Relaxed structures: MnAu5Cu2

One point defect at a time was put into MnAu5Cu2: Cu vacancy; Au vacancy (site 2 of 3); Cu-on-Au antisite (site 3 of 3). The perfect cell has 32 atoms. Its lattice was held, and the atoms relaxed.

A neutral Cu vacancy in MnAu5Cu2 (Pbam), 32-atom cell, spin-polarized, relaxed in r2SCAN:
31
Lattice="-5.6224 0 -3.9968 5.6224 0 -3.9968 0 -11.2676 0" pbc="T T T"
Au -0.009 -5.624 -7.983
Au 1.295 -9.926 -5.995
Cu -1.494 -9.842 -5.995
Au -1.527 -6.948 -5.995
Au 1.511 -4.314 -5.995
Cu -1.276 -4.218 -5.995
Cu 1.521 -1.425 -5.995
Au -1.275 -1.326 -5.995
Mn -0.005 -11.25 -4
Mn 5.617 -11.25 -3.993
Au -0.138 -8.499 -4.021
Au 5.485 -8.499 -3.973
Au -2.959 -8.383 -3.994
Au 2.664 -8.383 -4
Mn -2.831 -5.662 -3.969
Mn 2.792 -5.662 -4.025
Au -0.009 -5.624 -4.007
Au -2.647 -2.911 -4.004
Au 2.975 -2.911 -3.989
Au -5.457 -2.729 -4.011
Au 0.166 -2.729 -3.983
Au -2.823 -0.012 -4.006
Au 2.8 -0.012 -3.988
Au 1.272 -9.928 -1.998
Cu -1.543 -9.821 -1.998
Cu 1.292 -7.072 -1.998
Au -1.512 -6.981 -1.998
Au 1.532 -4.336 -1.998
Cu -1.326 -4.22 -1.998
Cu 1.517 -1.423 -1.998
Au -1.292 -1.31 -1.998

A neutral Cu vacancy in MnAu5Cu2 (Pbam), 32-atom cell, spin-polarized, relaxed in PBEsol:
31
Lattice="-5.5634 0 -3.9454 5.5634 0 -3.9454 0 -11.1563 0" pbc="T T T"
Au 0.016 -5.591 -7.877
Au 1.273 -9.827 -5.918
Cu -1.473 -9.748 -5.918
Au -1.497 -6.9 -5.918
Au 1.515 -4.3 -5.918
Cu -1.277 -4.19 -5.918
Cu 1.485 -1.402 -5.918
Au -1.274 -1.31 -5.918
Au -0.14 -8.423 -3.955
Au 2.63 -8.284 -3.963
Au 0.016 -5.591 -3.959
Au -2.789 -11.154 -3.949
Au 2.774 -11.154 -3.942
Mn -0.002 -11.148 -3.947
Mn 5.561 -11.148 -3.943
Au 5.424 -8.423 -3.935
Au -2.933 -8.284 -3.928
Mn -2.772 -5.586 -3.948
Mn 2.791 -5.586 -3.943
Au -2.643 -2.863 -3.947
Au 2.921 -2.863 -3.944
Au -5.422 -2.723 -3.943
Au 0.141 -2.723 -3.948
Au 1.269 -9.827 -1.973
Cu -1.509 -9.736 -1.973
Cu 1.298 -6.989 -1.973
Au -1.51 -6.89 -1.973
Au 1.506 -4.276 -1.973
Cu -1.311 -4.184 -1.973
Cu 1.479 -1.4 -1.973
Au -1.276 -1.304 -1.973

A neutral Au vacancy (site 2 of 3) in MnAu5Cu2 (Pbam), 32-atom cell, spin-polarized, relaxed in r2SCAN:
31
Lattice="-5.6224 0 -3.9968 5.6224 0 -3.9968 0 -11.2676 0" pbc="T T T"
Au 1.297 -9.965 -5.989
Cu -1.496 -9.865 -5.989
Cu 1.246 -7.037 -6.018
Au -1.554 -6.939 -6.006
Au 1.468 -4.238 -6.021
Au -1.195 -1.405 -6.033
Cu 1.577 -1.449 -5.97
Cu -1.328 -4.187 -5.938
Au -2.766 -11.261 -3.997
Au 5.446 -8.553 -3.997
Au -0.179 -8.538 -3.997
Au -2.992 -8.359 -3.997
Au 2.633 -8.369 -3.997
Mn -2.875 -5.602 -3.997
Au -0.019 -5.636 -3.997
Mn 2.758 -5.615 -3.997
Au 5.541 -5.483 -3.997
Au 3.123 -2.94 -3.997
Au -2.796 -2.823 -3.997
Au 0.174 -2.747 -3.997
Mn -5.535 -0.126 -3.997
Mn 0.036 -0.031 -3.997
Au 2.901 -0.015 -3.997
Cu -1.328 -4.187 -2.055
Au 1.297 -9.965 -2.004
Cu -1.496 -9.865 -2.005
Cu 1.246 -7.037 -1.976
Au -1.554 -6.939 -1.988
Au 1.468 -4.238 -1.973
Au -1.195 -1.405 -1.961
Cu 1.577 -1.449 -2.024

A neutral Au vacancy (site 2 of 3) in MnAu5Cu2 (Pbam), 32-atom cell, spin-polarized, relaxed in PBEsol:
31
Lattice="-5.5634 0 -3.9454 5.5634 0 -3.9454 0 -11.1563 0" pbc="T T T"
Au -1.2 -1.389 -5.96
Au 1.288 -9.863 -5.914
Cu -1.459 -9.781 -5.917
Cu 1.262 -6.956 -5.942
Au -1.528 -6.872 -5.927
Cu -1.334 -4.155 -5.864
Au 1.449 -4.2 -5.943
Cu 1.526 -1.427 -5.908
Au -2.737 -11.153 -3.945
Au -0.149 -8.443 -3.945
Au 5.417 -8.446 -3.945
Au -2.929 -8.291 -3.945
Au 2.631 -8.299 -3.945
Au -0.015 -5.578 -3.945
Mn 2.735 -5.564 -3.945
Mn -2.843 -5.549 -3.945
Au 5.486 -5.438 -3.945
Au 3.047 -2.905 -3.945
Au -2.767 -2.8 -3.945
Au 0.15 -2.72 -3.945
Mn -5.489 -0.103 -3.945
Mn 0.028 -0.029 -3.945
Au 2.85 -0.022 -3.945
Au 1.288 -9.863 -1.977
Cu -1.459 -9.781 -1.974
Au -1.528 -6.872 -1.964
Cu -1.334 -4.155 -2.027
Cu 1.526 -1.427 -1.983
Cu 1.262 -6.956 -1.949
Au 1.449 -4.2 -1.948
Au -1.2 -1.389 -1.931

A neutral Cu-on-Au antisite (site 3 of 3) in MnAu5Cu2 (Pbam), 32-atom cell, spin-polarized, relaxed in r2SCAN:
32
Lattice="-5.6224 0 -3.9968 5.6224 0 -3.9968 0 -11.2676 0" pbc="T T T"
Mn -0.006 -11.251 -7.933
Au -0.121 -8.57 -7.885
Cu -1.529 -9.871 -5.995
Cu 1.359 -9.884 -5.995
Cu 1.296 -7.079 -5.995
Au -1.57 -6.96 -5.995
Au 1.524 -4.312 -5.995
Cu -1.291 -4.203 -5.995
Cu 1.47 -1.357 -5.995
Au -1.334 -1.307 -5.995
Mn -0.006 -11.251 -4.058
Au 2.748 -11.247 -4.064
Au -0.121 -8.57 -4.105
Au 2.663 -8.409 -4.056
Au -5.613 -5.649 -3.994
Mn -2.803 -5.645 -3.976
Au 0.009 -5.649 -3.999
Mn 2.819 -5.645 -4.018
Au -2.661 -2.884 -3.982
Au 2.962 -2.884 -4.012
Au -5.472 -2.736 -3.995
Au 0.151 -2.736 -3.998
Au -2.875 -11.247 -3.93
Au -2.959 -8.409 -3.937
Au 1.259 -9.936 -1.998
Cu -1.511 -9.812 -1.998
Cu 1.306 -7.1 -1.998
Au -1.467 -6.987 -1.998
Au 1.544 -4.323 -1.998
Cu -1.28 -4.205 -1.998
Cu 1.519 -1.416 -1.998
Au -1.256 -1.284 -1.998

A neutral Cu-on-Au antisite (site 3 of 3) in MnAu5Cu2 (Pbam), 32-atom cell, spin-polarized, relaxed in PBEsol:
32
Lattice="-5.5634 0 -3.9454 5.5634 0 -3.9454 0 -11.1563 0" pbc="T T T"
Mn -0.002 -11.139 -7.834
Au -0.106 -8.476 -7.799
Cu -1.481 -9.782 -5.918
Cu 1.327 -9.802 -5.918
Cu 1.306 -6.996 -5.918
Au -1.54 -6.896 -5.918
Au 1.502 -4.266 -5.918
Cu -1.298 -4.172 -5.918
Au -1.321 -1.301 -5.918
Cu 1.437 -1.335 -5.918
Mn -0.002 -11.139 -4.003
Au 2.73 -11.135 -4.005
Au -0.106 -8.476 -4.037
Au 2.65 -8.328 -3.997
Mn 2.789 -5.588 -3.962
Au 2.913 -2.849 -3.961
Au -2.834 -11.135 -3.885
Au -2.913 -8.328 -3.893
Au -5.555 -5.592 -3.942
Mn -2.775 -5.588 -3.929
Au 0.008 -5.592 -3.949
Au -2.651 -2.849 -3.93
Au -5.431 -2.713 -3.943
Au 0.132 -2.713 -3.948
Au 1.26 -9.84 -1.973
Cu -1.475 -9.726 -1.973
Cu 1.306 -7.018 -1.973
Au -1.457 -6.915 -1.973
Au 1.518 -4.276 -1.973
Cu -1.288 -4.175 -1.973
Cu 1.486 -1.395 -1.973
Au -1.251 -1.277 -1.973
